Relaxed structures: Sn2ZnO3

One point defect at a time was put into Sn2ZnO3: O vacancy (next to 3 Sn and 1 Zn); O vacancy (next to 2 Sn and 2 Zn). The perfect cell has 24 atoms. Its lattice was held, and the atoms relaxed.

Sn2ZnO3 (Pmmn), relaxed in r2SCAN+rVV10 (our DFT code):
{"group": "Pmmn", "origin": 2, "cell": {"a": 3.782, "b": 11.399, "c": 4.695}, "sites": [["O", "2a", 0.25, 0.25, 0.0057], ["O", "4e", 0.25, 0.5807, 0.9994], ["Sn", "4e", 0.25, 0.0828, 0.7616], ["Zn", "2b", 0.25, 0.75, 0.8723]]}

A neutral O vacancy (next to 3 Sn and 1 Zn) in Sn2ZnO3 (Pmmn), 24-atom cell, relaxed in r2SCAN+rVV10 (our DFT code):
23
Lattice="-3.7821 0 -4.6948 3.7821 0 -4.6948 0 -11.3986 0" pbc="T T T"
Zn 0.021 -5.709 -8.854
Sn 0.058 -1.821 -8.398
Sn -0.085 -9.699 -7.92
Sn -1.891 -3.739 -5.961
Zn -1.891 -11.357 -5.896
Sn 1.891 -3.722 -5.878
Sn -1.891 -7.602 -5.753
Sn 1.891 -7.725 -5.62
Zn 1.891 -11.265 -5.261
O -1.891 -1.874 -4.913
O -1.891 -5.658 -4.841
O 0.024 -3.77 -4.78
O 1.891 -1.829 -4.814
O -3.724 -11.253 -4.717
O -0.058 -11.253 -4.717
O -3.576 -7.772 -4.515
O -0.206 -7.772 -4.515
O 1.891 -5.874 -4.526
O 1.891 -9.41 -4.333
Zn -0.021 -5.709 -4.159
Sn -0.058 -1.821 -3.703
Sn 0.085 -9.699 -3.226
O -0.024 -3.77 -0.085

A neutral O vacancy (next to 3 Sn and 1 Zn) in Sn2ZnO3 (Pmmn), 24-atom cell, relaxed in rVV10 (our DFT code):
23
Lattice="-3.8892 0 -4.8141 3.8892 0 -4.8141 0 -11.7091 0" pbc="T T T"
O 0.015 -11.561 -9.605
Zn 0.029 -5.857 -9.157
Sn 0.076 -1.901 -8.601
Sn -0.081 -9.941 -8.119
Zn -1.945 -11.665 -6.059
Sn -1.945 -3.816 -6.143
Sn 1.945 -3.824 -6.021
Sn -1.945 -7.832 -5.892
Sn 1.945 -7.952 -5.742
Zn 1.945 -11.609 -5.271
O -1.945 -5.821 -5.063
O -1.945 -1.909 -5.039
O 0.008 -3.896 -4.916
O 1.945 -1.909 -4.899
O -0.015 -11.561 -4.791
O 1.945 -6.011 -4.709
O -3.68 -7.941 -4.623
O -0.209 -7.941 -4.623
O 1.945 -9.647 -4.375
Zn -0.029 -5.857 -4.343
Sn -0.076 -1.901 -3.787
Sn 0.081 -9.941 -3.304
O -0.008 -3.896 -0.102

A neutral O vacancy (next to 3 Sn and 1 Zn) in Sn2ZnO3 (Pmmn), 24-atom cell, relaxed in LDA (CP2K):
23
Lattice="-3.7425 0 -4.6647 3.7425 0 -4.6647 0 -11.4907 0" pbc="T T T"
O 0.182 -7.759 -9.093
Zn 0.032 -5.736 -8.904
Sn 0.062 -1.868 -8.325
Sn -0.12 -9.827 -7.758
Sn -1.871 -3.716 -6.003
Sn 1.871 -3.73 -5.882
Zn -1.871 -11.458 -5.788
Sn -1.871 -7.741 -5.659
Sn 1.871 -7.834 -5.563
Zn 1.871 -11.364 -5.16
O -1.871 -5.718 -5.017
O -1.871 -1.867 -4.902
O 0.002 -3.801 -4.772
O 1.871 -1.834 -4.775
O 1.871 -5.86 -4.665
O -3.675 -11.348 -4.626
O -0.068 -11.348 -4.626
O -0.182 -7.759 -4.429
O 1.871 -9.515 -4.247
Zn -0.032 -5.736 -4.24
Sn -0.062 -1.868 -3.66
Sn 0.12 -9.827 -3.093
O -0.002 -3.801 -0.107

A neutral O vacancy (next to 2 Sn and 2 Zn) in Sn2ZnO3 (Pmmn), 24-atom cell, relaxed in r2SCAN+rVV10 (our DFT code):
23
Lattice="-3.7821 0 -4.6948 3.7821 0 -4.6948 0 -11.3986 0" pbc="T T T"
Zn -0.122 -5.697 -8.862
Sn -0.068 -9.337 -8.094
Sn -0.068 -2.057 -8.094
Sn 1.869 -7.738 -5.881
Sn 1.869 -3.656 -5.881
Sn -1.904 -7.63 -5.719
Sn -1.904 -3.764 -5.719
Zn 2.842 -11.396 -5.315
Zn -2.278 -11.396 -5.16
O 1.817 -5.697 -5.025
O -0.375 -11.396 -4.775
O 1.962 -9.687 -4.764
O 1.962 -1.707 -4.764
O 0.072 -7.711 -4.701
O 0.072 -3.682 -4.701
O 3.633 -7.582 -4.599
O -1.885 -5.697 -4.6
O 3.633 -3.812 -4.599
O -1.996 -9.331 -4.497
O -1.996 -2.063 -4.497
Zn 0.048 -5.697 -4.225
Sn 0.022 -9.663 -3.642
Sn 0.022 -1.731 -3.642

A neutral O vacancy (next to 2 Sn and 2 Zn) in Sn2ZnO3 (Pmmn), 24-atom cell, relaxed in rVV10 (our DFT code):
23
Lattice="-3.8892 0 -4.8141 3.8892 0 -4.8141 0 -11.7091 0" pbc="T T T"
Zn -0.145 -5.852 -9.063
Sn -0.095 -9.568 -8.25
Sn -0.095 -2.136 -8.25
Sn 1.958 -7.961 -6.019
Sn 1.958 -3.743 -6.019
Sn -1.989 -7.875 -5.833
Sn -1.989 -3.829 -5.833
Zn 2.997 -11.707 -5.5
Zn -2.325 -11.707 -5.349
O 1.826 -5.852 -5.192
O -0.39 -11.707 -4.982
O 2.102 -9.984 -4.872
O 0.069 -7.969 -4.894
O 0.069 -3.735 -4.894
O 2.102 -1.72 -4.872
O -1.91 -5.852 -4.742
O -2.11 -9.6 -4.557
O 3.702 -7.737 -4.594
O 3.702 -3.967 -4.594
O -2.11 -2.104 -4.557
Zn 0.034 -5.852 -4.44
Sn 0.034 -9.95 -3.774
Sn 0.034 -1.754 -3.774

A neutral O vacancy (next to 2 Sn and 2 Zn) in Sn2ZnO3 (Pmmn), 24-atom cell, relaxed in LDA (CP2K):
23
Lattice="-3.7425 0 -4.6647 3.7425 0 -4.6647 0 -11.4907 0" pbc="T T T"
Zn -0.116 -5.743 -8.918
Sn -0.062 -9.37 -8.008
Sn -0.062 -2.116 -8.008
Sn 1.843 -7.845 -5.864
Sn 1.843 -3.641 -5.864
Sn -1.868 -7.742 -5.714
Sn -1.868 -3.744 -5.714
Zn 2.801 -11.488 -5.203
O 1.819 -5.743 -5.15
Zn -2.269 -11.488 -5.062
O 1.931 -9.784 -4.694
O -1.877 -5.743 -4.695
O 1.931 -1.702 -4.694
O -0.395 -11.488 -4.617
O 0.086 -7.739 -4.645
O 3.582 -7.646 -4.577
O 3.582 -3.84 -4.577
O 0.086 -3.746 -4.645
O -1.965 -9.413 -4.464
O -1.965 -2.073 -4.464
Zn 0.059 -5.743 -4.297
Sn 0.019 -9.729 -3.551
Sn 0.019 -1.757 -3.551
